Crystal record: Cd3PbTa4O14 (R-3m)

Cd3PbTa4O14 was built from Ca2Ta2O7 (Fd-3m) by replacing Ca by Pb, then replacing 75% of the Pb by Cd in an ordered pattern.

The geometry is from HSE06 (VASP, 520 eV cutoff) under symmetry constraints. Values from r2SCAN (VASP) and the machine-learned potential MACE-MPA-0+D3(BJ) follow a separate relaxation.

Computing times, on virtual CPUs of a shared Intel Xeon server
Method | k-points | One run
HSE06 (VASP) | 2×2×2 | 12 min on 16 CPUs
r2SCAN (VASP) | 4×4×4 | 3.2 min on 4 CPUs
LC-ωPBE (VASP) | 2×2×2 | 5.9 min on 16 CPUs
MACE-MPA-0+D3(BJ) | n/a | under 1 s on 1 CPU
One run is the wall time to compute the 22-atom cell from scratch, at fixed geometry with those k-points, plus any analysis of its bands, orbitals and charges, which differs between methods. Semilocal runs correct the energies, forces and stresses of HSE06 (VASP) for a coarse k-mesh, and a single run's time leaves them out.

Spin-orbit coupling is left out of the properties listed below, though the crystal holds Pb. The HSE06 k-mesh is coarse, which can put its gap about 0.05 eV off.

Property | HSE06 | r2SCAN | MACE-MPA-0+D3(BJ)
Band gap (eV) | 3.49 | 2.60 | n/a
Formation energy (eV/atom) | −2.370 | −2.535 | −2.456
Volume per atom (Å³) | 13.09 | 13.13 | 13.30
Bulk modulus (GPa) | n/a | n/a | 165

In HSE06 the gap is indirect; the valence edge is mainly O p and Pb s. LC-ωPBE typically makes a semiconductor's gap 4.5 eV too wide. The hybrid LC-ωPBE in the program VASP disagrees on the band gap, giving 8.60 eV.

At 0 K, MACE-MPA-0+D3(BJ) finds no imaginary vibration at the zone centre. Its HSE06 energy of mixing from Pb2Ta2O7 and Cd2Ta2O7 in the Fd-3m structure is −21 meV/atom.

data_Cd3PbTa4O14
_symmetry_space_group_name_H-M 'R-3m'
_symmetry_Int_Tables_number 166
_cell_length_a 7.392
_cell_length_b 7.392
_cell_length_c 18.257
_cell_angle_alpha 90
_cell_angle_beta 90
_cell_angle_gamma 120
loop_
_atom_site_label
_atom_site_fract_x
_atom_site_fract_y
_atom_site_fract_z
O1 0 0 0.1373
O2 0.0811 0.5406 0.1043
O3 0.4119 0.206 0.0217
Pb1 0 0 0
Cd1 0 0.5 0.5
Ta1 0 0 0.5
Ta2 0 0.5 0